Relaxed structures: Hf3TiO8

Hydrostatic pressure was applied to Hf3TiO8. The atoms and the lattice relaxed at each pressure.

Hf3TiO8 (P-4m2), at 4 GPa, relaxed in PBE (Quantum ESPRESSO):
{"group": "P-4m2", "cell": {"a": 3.539, "c": 10.348}, "sites": [["Hf", "1a", 0, 0, 0], ["Hf", "2f", 0.5, 0.5, 0.2538], ["O", "2g", 0, 0.5, 0.0995], ["O", "2g", 0, 0.5, 0.3512], ["O", "2g", 0, 0.5, 0.5879], ["O", "2g", 0, 0.5, 0.8456], ["Ti", "1d", 0, 0, 0.5]]}

Hf3TiO8 (P-4m2), at 8 GPa, relaxed in PBE (Quantum ESPRESSO):
{"group": "P-4m2", "cell": {"a": 3.521, "c": 10.243}, "sites": [["Hf", "1a", 0, 0, 0], ["Hf", "2f", 0.5, 0.5, 0.254], ["O", "2g", 0, 0.5, 0.1015], ["O", "2g", 0, 0.5, 0.3534], ["O", "2g", 0, 0.5, 0.5899], ["O", "2g", 0, 0.5, 0.8475], ["Ti", "1d", 0, 0, 0.5]]}

Hf3TiO8 (P-4m2), at 12 GPa, relaxed in PBE (Quantum ESPRESSO):
{"group": "P-4m2", "cell": {"a": 3.505, "c": 10.153}, "sites": [["Hf", "1a", 0, 0, 0], ["Hf", "2f", 0.5, 0.5, 0.2542], ["O", "2g", 0, 0.5, 0.1034], ["O", "2g", 0, 0.5, 0.3554], ["O", "2g", 0, 0.5, 0.5917], ["O", "2g", 0, 0.5, 0.8492], ["Ti", "1d", 0, 0, 0.5]]}

Hf3TiO8 (P-4m2), at 16 GPa, relaxed in PBE (Quantum ESPRESSO):
{"group": "P-4m2", "cell": {"a": 3.489, "c": 10.074}, "sites": [["Hf", "1a", 0, 0, 0], ["Hf", "2f", 0.5, 0.5, 0.2543], ["O", "2g", 0, 0.5, 0.105], ["O", "2g", 0, 0.5, 0.3572], ["O", "2g", 0, 0.5, 0.5934], ["O", "2g", 0, 0.5, 0.8507], ["Ti", "1d", 0, 0, 0.5]]}
